Relaxed structures: MgYZn2In

In MgYZn2In, every In atom was replaced by Al, Ga or Pb. Each began in the structure of MgYZn2In, and the atoms and the lattice relaxed within its symmetry.

MgYZn2In (I-4m2), relaxed in PBEsol (our DFT code):
{"group": "I-4m2", "cell": {"a": 4.228, "c": 11.375}, "sites": [["In", "2c", 0, 0.5, 0.25], ["Mg", "2d", 0, 0.5, 0.75], ["Y", "2a", 0, 0, 0], ["Zn", "4e", 0, 0, 0.3973]]}

MgYZn2In (I-4m2), relaxed in LDA (VASP):
{"group": "I-4m2", "cell": {"a": 4.179, "c": 11.23}, "sites": [["In", "2c", 0, 0.5, 0.25], ["Mg", "2d", 0, 0.5, 0.75], ["Y", "2a", 0, 0, 0], ["Zn", "4e", 0, 0, 0.3971]]}

MgYZn2In (I-4m2), relaxed in r2SCAN+SOC (our DFT code):
{"group": "I-4m2", "cell": {"a": 4.268, "c": 11.411}, "sites": [["In", "2c", 0, 0.5, 0.25], ["Mg", "2d", 0, 0.5, 0.75], ["Y", "2a", 0, 0, 0], ["Zn", "4e", 0, 0, 0.3971]]}

MgYZn2In (I-4m2), relaxed in OFR2 (VASP):
{"group": "I-4m2", "cell": {"a": 4.228, "c": 11.348}, "sites": [["In", "2c", 0, 0.5, 0.25], ["Mg", "2d", 0, 0.5, 0.75], ["Y", "2a", 0, 0, 0], ["Zn", "4e", 0, 0, 0.397]]}

MgYZn2In (I-4m2), relaxed in HSE06 (our DFT code):
{"group": "I-4m2", "cell": {"a": 4.27, "c": 11.642}, "sites": [["In", "2c", 0, 0.5, 0.25], ["Mg", "2d", 0, 0.5, 0.75], ["Y", "2a", 0, 0, 0], ["Zn", "4e", 0, 0, 0.3975]]}

MgYZn2In (I-4m2), relaxed in AM05 (SIESTA):
{"group": "I-4m2", "cell": {"a": 4.191, "c": 11.578}, "sites": [["In", "2c", 0, 0.5, 0.25], ["Mg", "2d", 0, 0.5, 0.75], ["Y", "2a", 0, 0, 0], ["Zn", "4e", 0, 0, 0.3987]]}

MgYZn2Al (I-4m2), relaxed in PBEsol (our DFT code):
{"group": "I-4m2", "cell": {"a": 4.161, "c": 11.033}, "sites": [["Al", "2c", 0, 0.5, 0.25], ["Mg", "2d", 0, 0.5, 0.75], ["Y", "2a", 0, 0, 0], ["Zn", "4e", 0, 0, 0.3931]]}

MgYZn2Al (I-4m2), relaxed in LDA (VASP):
{"group": "I-4m2", "cell": {"a": 4.118, "c": 10.904}, "sites": [["Al", "2c", 0, 0.5, 0.25], ["Mg", "2d", 0, 0.5, 0.75], ["Y", "2a", 0, 0, 0], ["Zn", "4e", 0, 0, 0.3929]]}

MgYZn2Al (I-4m2), relaxed in r2SCAN+SOC (our DFT code):
{"group": "I-4m2", "cell": {"a": 4.196, "c": 11.048}, "sites": [["Al", "2c", 0, 0.5, 0.25], ["Mg", "2d", 0, 0.5, 0.75], ["Y", "2a", 0, 0, 0], ["Zn", "4e", 0, 0, 0.3925]]}

MgYZn2Al (I-4m2), relaxed in OFR2 (VASP):
{"group": "I-4m2", "cell": {"a": 4.161, "c": 11.007}, "sites": [["Al", "2c", 0, 0.5, 0.25], ["Mg", "2d", 0, 0.5, 0.75], ["Y", "2a", 0, 0, 0], ["Zn", "4e", 0, 0, 0.3927]]}

MgYZn2Al (I-4m2), relaxed in HSE06 (our DFT code):
{"group": "I-4m2", "cell": {"a": 4.214, "c": 11.2}, "sites": [["Al", "2c", 0, 0.5, 0.25], ["Mg", "2d", 0, 0.5, 0.75], ["Y", "2a", 0, 0, 0], ["Zn", "4e", 0, 0, 0.3925]]}

MgYZn2Ga (I-4m2), relaxed in PBEsol (our DFT code):
{"group": "I-4m2", "cell": {"a": 4.124, "c": 11.031}, "sites": [["Ga", "2c", 0, 0.5, 0.25], ["Mg", "2d", 0, 0.5, 0.75], ["Y", "2a", 0, 0, 0], ["Zn", "4e", 0, 0, 0.3932]]}

MgYZn2Ga (I-4m2), relaxed in LDA (VASP):
{"group": "I-4m2", "cell": {"a": 4.077, "c": 10.89}, "sites": [["Ga", "2c", 0, 0.5, 0.25], ["Mg", "2d", 0, 0.5, 0.75], ["Y", "2a", 0, 0, 0], ["Zn", "4e", 0, 0, 0.3929]]}

MgYZn2Ga (I-4m2), relaxed in r2SCAN+SOC (our DFT code):
{"group": "I-4m2", "cell": {"a": 4.161, "c": 11.05}, "sites": [["Ga", "2c", 0, 0.5, 0.25], ["Mg", "2d", 0, 0.5, 0.75], ["Y", "2a", 0, 0, 0], ["Zn", "4e", 0, 0, 0.3926]]}

MgYZn2Ga (I-4m2), relaxed in OFR2 (VASP):
{"group": "I-4m2", "cell": {"a": 4.12, "c": 10.999}, "sites": [["Ga", "2c", 0, 0.5, 0.25], ["Mg", "2d", 0, 0.5, 0.75], ["Y", "2a", 0, 0, 0], ["Zn", "4e", 0, 0, 0.3928]]}

MgYZn2Ga (I-4m2), relaxed in HSE06 (our DFT code):
{"group": "I-4m2", "cell": {"a": 4.171, "c": 11.271}, "sites": [["Ga", "2c", 0, 0.5, 0.25], ["Mg", "2d", 0, 0.5, 0.75], ["Y", "2a", 0, 0, 0], ["Zn", "4e", 0, 0, 0.393]]}

MgYZn2Pb (I-4m2), relaxed in PBEsol (our DFT code):
{"group": "I-4m2", "cell": {"a": 4.262, "c": 11.639}, "sites": [["Mg", "2d", 0, 0.5, 0.75], ["Pb", "2c", 0, 0.5, 0.25], ["Y", "2a", 0, 0, 0], ["Zn", "4e", 0, 0, 0.4006]]}

MgYZn2Pb (I-4m2), relaxed in LDA (VASP):
{"group": "I-4m2", "cell": {"a": 4.214, "c": 11.489}, "sites": [["Mg", "2d", 0, 0.5, 0.75], ["Pb", "2c", 0, 0.5, 0.25], ["Y", "2a", 0, 0, 0], ["Zn", "4e", 0, 0, 0.4004]]}

MgYZn2Pb (I-4m2), relaxed in r2SCAN+SOC (our DFT code):
{"group": "I-4m2", "cell": {"a": 4.286, "c": 11.687}, "sites": [["Mg", "2d", 0, 0.5, 0.75], ["Pb", "2c", 0, 0.5, 0.25], ["Y", "2a", 0, 0, 0], ["Zn", "4e", 0, 0, 0.4005]]}

MgYZn2Pb (I-4m2), relaxed in OFR2 (VASP):
{"group": "I-4m2", "cell": {"a": 4.254, "c": 11.608}, "sites": [["Mg", "2d", 0, 0.5, 0.75], ["Pb", "2c", 0, 0.5, 0.25], ["Y", "2a", 0, 0, 0], ["Zn", "4e", 0, 0, 0.4003]]}

MgYZn2Pb (I-4m2), relaxed in HSE06 (our DFT code):
{"group": "I-4m2", "cell": {"a": 4.316, "c": 11.763}, "sites": [["Mg", "2d", 0, 0.5, 0.75], ["Pb", "2c", 0, 0.5, 0.25], ["Y", "2a", 0, 0, 0], ["Zn", "4e", 0, 0, 0.4]]}

MgYZn2Pb (I-4m2), relaxed in AM05 (SIESTA):
{"group": "I-4m2", "cell": {"a": 4.248, "c": 11.754}, "sites": [["Mg", "2d", 0, 0.5, 0.75], ["Pb", "2c", 0, 0.5, 0.25], ["Y", "2a", 0, 0, 0], ["Zn", "4e", 0, 0, 0.4013]]}

MgYZn2Al (I-4m2), held on the lattice of MgYZn2In, relaxed in r2SCAN (our DFT code):
{"group": "I-4m2", "cell": {"a": 4.268, "c": 11.419}, "sites": [["Al", "2c", 0, 0.5, 0.25], ["Mg", "2d", 0, 0.5, 0.75], ["Y", "2a", 0, 0, 0], ["Zn", "4e", 0, 0, 0.3935]]}

MgYZn2Al (I-4m2), held on the lattice of MgYZn2In, relaxed in PBEsol (our DFT code):
{"group": "I-4m2", "cell": {"a": 4.228, "c": 11.375}, "sites": [["Al", "2c", 0, 0.5, 0.25], ["Mg", "2d", 0, 0.5, 0.75], ["Y", "2a", 0, 0, 0], ["Zn", "4e", 0, 0, 0.3939]]}

MgYZn2Al (I-4m2), held on the lattice of MgYZn2In, relaxed in LDA (VASP):
{"group": "I-4m2", "cell": {"a": 4.18, "c": 11.228}, "sites": [["Al", "2c", 0, 0.5, 0.25], ["Mg", "2d", 0, 0.5, 0.75], ["Y", "2a", 0, 0, 0], ["Zn", "4e", 0, 0, 0.3938]]}

MgYZn2Al (I-4m2), held on the lattice of MgYZn2In, relaxed in r2SCAN+SOC (our DFT code):
{"group": "I-4m2", "cell": {"a": 4.268, "c": 11.409}, "sites": [["Al", "2c", 0, 0.5, 0.25], ["Mg", "2d", 0, 0.5, 0.75], ["Y", "2a", 0, 0, 0], ["Zn", "4e", 0, 0, 0.3934]]}

MgYZn2Al (I-4m2), held on the lattice of MgYZn2In, relaxed in OFR2 (VASP):
{"group": "I-4m2", "cell": {"a": 4.228, "c": 11.347}, "sites": [["Al", "2c", 0, 0.5, 0.25], ["Mg", "2d", 0, 0.5, 0.75], ["Y", "2a", 0, 0, 0], ["Zn", "4e", 0, 0, 0.3935]]}

MgYZn2Al (I-4m2), held on the lattice of MgYZn2In, relaxed in HSE06 (our DFT code):
{"group": "I-4m2", "cell": {"a": 4.27, "c": 11.64}, "sites": [["Al", "2c", 0, 0.5, 0.25], ["Mg", "2d", 0, 0.5, 0.75], ["Y", "2a", 0, 0, 0], ["Zn", "4e", 0, 0, 0.3938]]}
